Relaxed structures: Dy2AuAl6Si4

Films of Dy2AuAl6Si4 with (10-11) faces were cut to different thicknesses. Each has the bulk's composition, and bare surfaces. The in-plane lattice was held at the bulk's, and all atoms relaxed.

Dy2AuAl6Si4 (R-3m), spin-polarized, not the ground state, relaxed in PBEsol:
{"group": "R-3m", "cell": {"a": 4.158, "c": 50.399}, "sites": [["Al", "6c", 0, 0, 0.052], ["Al", "6c", 0, 0, 0.1852], ["Al", "6c", 0, 0, 0.3163], ["Au", "3a", 0, 0, 0], ["Dy", "6c", 0, 0, 0.4343], ["Si", "6c", 0, 0, 0.1345], ["Si", "6c", 0, 0, 0.2654]]}

Dy2AuAl6Si4 (R-3m), spin-polarized, not the ground state, relaxed in r2SCAN:
{"group": "R-3m", "cell": {"a": 4.17, "c": 51.456}, "sites": [["Al", "6c", 0, 0, 0.0508], ["Al", "6c", 0, 0, 0.1847], ["Al", "6c", 0, 0, 0.3167], ["Au", "3a", 0, 0, 0], ["Dy", "6c", 0, 0, 0.4338], ["Si", "6c", 0, 0, 0.1351], ["Si", "6c", 0, 0, 0.2669]]}

The (10-11) surface of Dy2AuAl6Si4 (R-3m), 3.6 Å film, spin-polarized, not the ground state, relaxed in PBEsol:
13
Lattice="4.1577 0 0 -2.0788 16.8414 0 0 0 16.1193" pbc="T T F"
Si 2.079 14.45 5.541
Al 2.079 16.567 6.742
Al 0 14.714 6.916
Al 2.079 9.295 7.451
Dy 2.079 12.456 7.573
Si 0 10.473 7.968
Au 2.079 0.257 8.06
Si 2.079 6.882 8.151
Dy 0 4.899 8.546
Al 0 8.059 8.668
Al 2.079 2.641 9.204
Al 0 0.787 9.377
Si 0 2.905 10.578
